Relaxed structures: Ta3Mo2

One point defect at a time was put into Ta3Mo2: Mo vacancy; Ta vacancy (next to 6 Mo and 8 Ta). The perfect cell has 35 atoms. Its lattice was held, and the atoms relaxed.

Ta3Mo2 (R-3m), relaxed in r2SCAN+D3(BJ):
{"group": "R-3m", "cell": {"a": 4.502, "c": 14.271}, "sites": [["Mo", "6c", 0, 0, 0.4028], ["Ta", "3a", 0, 0, 0], ["Ta", "6c", 0, 0, 0.2068]]}

A neutral Mo vacancy in Ta3Mo2 (R-3m), 35-atom cell, relaxed in r2SCAN:
{"group": "R3", "cell": {"a": 11.97, "c": 14.324}, "sites": [["Mo", "3a", 0, 0, 0.4028], ["Mo", "9b", 0.0488, 0.2391, 0.2633], ["Mo", "9b", 0.0491, 0.2387, 0.0694], ["Mo", "9b", 0.1406, 0.7143, 0.404], ["Mo", "9b", 0.1429, 0.7155, 0.5971], ["Ta", "3a", 0, 0, 0.2064], ["Ta", "3a", 0, 0, 0.7874], ["Ta", "3a", 0, 0, 0.9994], ["Ta", "9b", 0.046, 0.2352, 0.6659], ["Ta", "9b", 0.0464, 0.2384, 0.4586], ["Ta", "9b", 0.0481, 0.2377, 0.8733], ["Ta", "9b", 0.1424, 0.7138, 0.7931], ["Ta", "9b", 0.1426, 0.7134, 0.9999], ["Ta", "9b", 0.1499, 0.7115, 0.2109]]}

A neutral Mo vacancy in Ta3Mo2 (R-3m), 35-atom cell, relaxed in PBEsol:
{"group": "R3", "cell": {"a": 11.909, "c": 14.182}, "sites": [["Mo", "3a", 0, 0, 0.4026], ["Mo", "9b", 0.0487, 0.2392, 0.2636], ["Mo", "9b", 0.049, 0.2387, 0.0691], ["Mo", "9b", 0.1404, 0.7143, 0.4039], ["Mo", "9b", 0.143, 0.7155, 0.5973], ["Ta", "3a", 0, 0, 0.2061], ["Ta", "3a", 0, 0, 0.7878], ["Ta", "3a", 0, 0, 0.9993], ["Ta", "9b", 0.046, 0.2349, 0.6658], ["Ta", "9b", 0.0465, 0.2385, 0.4592], ["Ta", "9b", 0.048, 0.2377, 0.8727], ["Ta", "9b", 0.1424, 0.7137, 0.7938], ["Ta", "9b", 0.1426, 0.7136, 0.9999], ["Ta", "9b", 0.1498, 0.7116, 0.2102]]}

A neutral Mo vacancy in Ta3Mo2 (R-3m), 35-atom cell, relaxed in r2SCAN+D3(BJ):
{"group": "R3", "cell": {"a": 11.912, "c": 14.271}, "sites": [["Mo", "3a", 0, 0, 0.403], ["Mo", "9b", 0.0488, 0.2391, 0.2633], ["Mo", "9b", 0.0491, 0.2387, 0.0694], ["Mo", "9b", 0.1406, 0.7143, 0.404], ["Mo", "9b", 0.1429, 0.7156, 0.5971], ["Ta", "3a", 0, 0, 0.2063], ["Ta", "3a", 0, 0, 0.7873], ["Ta", "3a", 0, 0, 0.9994], ["Ta", "9b", 0.0459, 0.2349, 0.6658], ["Ta", "9b", 0.0464, 0.2384, 0.4587], ["Ta", "9b", 0.0481, 0.2377, 0.8732], ["Ta", "9b", 0.1424, 0.7138, 0.7932], ["Ta", "9b", 0.1425, 0.7134, 0.9998], ["Ta", "9b", 0.1503, 0.7114, 0.2108]]}

A neutral Ta vacancy (next to 6 Mo and 8 Ta) in Ta3Mo2 (R-3m), 35-atom cell, relaxed in r2SCAN (doubtful: the result may have an error that comes from the set-up or the analysis):
{"group": "R-3", "cell": {"a": 11.97, "c": 14.324}, "sites": [["Mo", "6c", 0, 0, 0.403], ["Mo", "18f", 0.0465, 0.2354, 0.0694], ["Mo", "18f", 0.0471, 0.2375, 0.2637], ["Ta", "6c", 0, 0, 0.203], ["Ta", "18f", 0.0475, 0.239, 0.8733], ["Ta", "18f", 0.0488, 0.2387, 0.6671], ["Ta", "18f", 0.049, 0.2386, 0.4604]]}

A neutral Ta vacancy (next to 6 Mo and 8 Ta) in Ta3Mo2 (R-3m), 35-atom cell, relaxed in PBEsol (doubtful: the result may have an error that comes from the set-up or the analysis):
{"group": "R-3", "cell": {"a": 11.909, "c": 14.182}, "sites": [["Mo", "6c", 0, 0, 0.4026], ["Mo", "18f", 0.0465, 0.2355, 0.0689], ["Mo", "18f", 0.0471, 0.2375, 0.264], ["Ta", "6c", 0, 0, 0.2019], ["Ta", "18f", 0.0474, 0.2389, 0.8729], ["Ta", "18f", 0.0487, 0.2385, 0.6672], ["Ta", "18f", 0.0488, 0.2386, 0.4609]]}

A neutral Ta vacancy (next to 6 Mo and 8 Ta) in Ta3Mo2 (R-3m), 35-atom cell, relaxed in r2SCAN+D3(BJ) (doubtful: the result may have an error that comes from the set-up or the analysis):
{"group": "R-3", "cell": {"a": 11.912, "c": 14.271}, "sites": [["Mo", "6c", 0, 0, 0.4029], ["Mo", "18f", 0.0463, 0.2347, 0.0691], ["Mo", "18f", 0.0471, 0.2375, 0.2638], ["Ta", "6c", 0, 0, 0.2026], ["Ta", "18f", 0.0474, 0.2389, 0.8732], ["Ta", "18f", 0.0488, 0.2387, 0.667], ["Ta", "18f", 0.049, 0.2387, 0.4605]]}
